Relaxed structures: LiGaO2

A uniaxial stress strained LiGaO2 along [001]. Positive strain is tensile. The atoms and the rest of the lattice relaxed, so that the only stress is the imposed one.

LiGaO2 (P4/mmm), -1.6% uniaxial strain along [001], relaxed in LDA (Quantum ESPRESSO):
{"group": "P4/mmm", "cell": {"a": 2.922, "c": 3.709}, "sites": [["Ga", "1b", 0, 0, 0.5], ["Li", "1c", 0.5, 0.5, 0], ["O", "1a", 0, 0, 0], ["O", "1d", 0.5, 0.5, 0.5]]}

LiGaO2 (P4/mmm), -0.8% uniaxial strain along [001], relaxed in LDA (Quantum ESPRESSO):
{"group": "P4/mmm", "cell": {"a": 2.916, "c": 3.739}, "sites": [["Ga", "1b", 0, 0, 0.5], ["Li", "1c", 0.5, 0.5, 0], ["O", "1a", 0, 0, 0], ["O", "1d", 0.5, 0.5, 0.5]]}

LiGaO2 (P4/mmm), +0.8% uniaxial strain along [001], relaxed in LDA (Quantum ESPRESSO):
{"group": "P4/mmm", "cell": {"a": 2.905, "c": 3.8}, "sites": [["Ga", "1b", 0, 0, 0.5], ["Li", "1c", 0.5, 0.5, 0], ["O", "1a", 0, 0, 0], ["O", "1d", 0.5, 0.5, 0.5]]}

LiGaO2 (P4/mmm), +1.6% uniaxial strain along [001], relaxed in LDA (Quantum ESPRESSO):
{"group": "P4/mmm", "cell": {"a": 2.9, "c": 3.83}, "sites": [["Ga", "1b", 0, 0, 0.5], ["Li", "1c", 0.5, 0.5, 0], ["O", "1a", 0, 0, 0], ["O", "1d", 0.5, 0.5, 0.5]]}

LiGaO2 (P4/mmm), +1.6% uniaxial strain along [001], other dimensions held, relaxed in LDA (Quantum ESPRESSO):
{"group": "P4/mmm", "cell": {"a": 2.911, "c": 3.83}, "sites": [["Ga", "1b", 0, 0, 0.5], ["Li", "1c", 0.5, 0.5, 0], ["O", "1a", 0, 0, 0], ["O", "1d", 0.5, 0.5, 0.5]]}
